Relaxed structures: K5CuSb2

The amount of Pb in strained K5CuSb2 was varied, by putting it in place of one Cu atom in cells of 56 and 32 atoms. In each cell the atoms and the lattice normal to the strained plane relaxed.

K5CuSb2 (R-3m), under +1.2% of biaxial strain in the (0001) plane (on the ordered crystal's own axes), relaxed in r2SCAN:
{"group": "R-3m", "cell": {"a": 5.961, "c": 28.082}, "sites": [["Cu", "3a", 0, 0, 0], ["K", "3b", 0, 0, 0.5], ["K", "6c", 0, 0, 0.2166], ["K", "6c", 0, 0, 0.3642], ["Sb", "6c", 0, 0, 0.0883]]}

Pb substituting for Cu in K5CuSb2 (R-3m), under +1.2% of biaxial strain in the (0001) plane (on the ordered crystal's own axes), 14.3% Pb, spin-polarized, relaxed in PBEsol:
56
Lattice="9.0549 -1.669 -9.3909 -2.8666 8.6553 -9.306 5.847 6.8312 9.1882" pbc="T T T"
Sb 5.772 7.283 -16.076
K 6.054 7.055 -12.575
Sb 9.11 8.664 -12.056
Sb 6.139 3.618 -11.944
Sb 3.041 8.659 -11.773
K 3.28 5.122 -10.371
K 6.107 10.4 -10.368
K 9.06 5.284 -10.287
Cu 9.025 8.622 -9.575
Cu 6.099 3.561 -9.471
Cu 3.127 8.672 -9.31
K 8.981 1.733 -8.657
K 8.97 12.089 -8.58
K 0.671 6.551 -8.546
K 6.032 6.952 -8.493
Sb 9.031 8.618 -7.1
Sb 6.021 3.572 -7.003
Sb 3.087 8.627 -6.838
K -0.03 10.235 -6.354
K 11.942 10.549 -6.435
K 6.06 10.357 -6.17
K 9.051 5.206 -6.146
K 5.786 0.249 -5.995
K 3.06 5.17 -6.026
K 9.156 1.775 -4.885
K 2.887 11.868 -4.873
K 6.048 6.903 -4.757
K 8.862 12.328 -4.824
K -0.081 7.127 -4.723
K 12.094 7.169 -4.723
K 2.771 1.767 -4.619
K 9.042 8.666 -3.498
K 6.067 3.43 -3.399
K 12.08 3.533 -3.351
K 0.086 3.795 -3.316
K 3.071 8.546 -3.339
K 5.746 13.821 -3.216
Sb 9.044 5.202 -2.56
Sb 6.082 10.313 -2.6
Sb 3.152 5.193 -2.507
K 3.075 1.777 -0.953
K 6.056 6.872 -1.013
K 11.935 6.933 -0.95
K 3.022 11.446 -0.946
Cu 8.932 5.166 -0.087
Cu 6.011 10.203 -0.128
Pb 3.491 14.708 -0.068
Cu 3.004 5.123 -0.047
K 5.969 3.432 0.733
K 8.889 8.6 0.746
K 2.965 8.388 0.948
Sb 5.874 10.247 2.345
Sb 2.885 5.016 2.415
Sb 8.813 5.141 2.386
K 5.824 6.792 3.12
Sb 5.757 7.342 6.653

Pb substituting for Cu in K5CuSb2 (R-3m), under +1.2% of biaxial strain in the (0001) plane (on the ordered crystal's own axes), 25% Pb, spin-polarized, relaxed in PBEsol:
32
Lattice="5.9748 -3.4314 9.3589 0.014 6.8929 9.3609 -5.9467 -3.4314 9.3418" pbc="T T T"
Sb -0.299 0.347 2.645
K 2.957 -1.713 4.851
K -0.01 -0.01 6.119
K -2.899 -1.682 8.43
K -0.011 2.948 8.43
K 2.991 -1.694 8.629
Cu 3.001 1.705 9.352
Cu -2.998 1.7 9.462
K 0.003 -0.073 10.395
Sb 0.051 -3.438 11.743
Sb 2.978 1.745 11.836
Sb -2.956 1.742 11.932
K 0.055 3.701 12.386
K -3.002 -1.777 12.553
K 2.767 -1.553 12.833
K 2.983 -5.109 14.018
K -0.321 0.474 14.061
K -0.006 -3.191 15.266
K 3.025 1.719 15.474
K -3.225 1.849 15.716
Sb -2.969 -1.668 16.211
Sb -0.01 3.444 16.152
Sb 2.984 -1.741 16.342
K 0.113 -0.035 17.703
Cu 0.061 3.469 18.623
Pb -5.441 2.713 18.738
K 0.001 -3.439 19.467
K -2.464 1.472 19.637
K 2.972 1.712 19.623
K 0.046 0.023 21.986
K 0.04 -3.412 23.239
Sb -0.179 0.411 25.469

Pb substituting for Cu in K5CuSb2 (R-3m), under +1.2% of biaxial strain in the (0001) plane (on the ordered crystal's own axes), 25% Pb, spin-polarized, relaxed in r2SCAN:
32
Lattice="5.9635 -3.4269 9.4494 0.0027 6.8974 9.4635 -5.958 -3.4269 9.4464" pbc="T T T"
Sb -0.309 0.343 2.666
K 2.944 -1.695 4.885
K -0.017 -0.001 6.171
K -2.921 -1.673 8.526
K -0.02 2.943 8.537
K 2.987 -1.693 8.721
Cu 2.99 1.7 9.452
Cu -3.013 1.711 9.552
K -0.014 -0.064 10.487
Sb 0.021 -3.423 11.868
Sb 2.956 1.749 11.948
Sb -2.976 1.757 12.033
K 0.036 3.704 12.524
K -3.029 -1.761 12.696
K 2.747 -1.551 12.973
K 2.969 -5.107 14.159
K -0.325 0.459 14.205
K -0.02 -3.195 15.424
K 2.999 1.734 15.622
K -3.234 1.853 15.875
Sb -2.982 -1.661 16.404
Sb -0.03 3.452 16.355
Sb 2.967 -1.724 16.51
K 0.1 -0.028 17.897
Cu 0.037 3.488 18.838
Pb -5.44 2.712 18.961
K -0.026 -3.429 19.674
K -2.451 1.46 19.813
K 2.949 1.74 19.82
K 0.011 0.04 22.24
K -0.004 -3.389 23.494
Sb -0.204 0.404 25.757
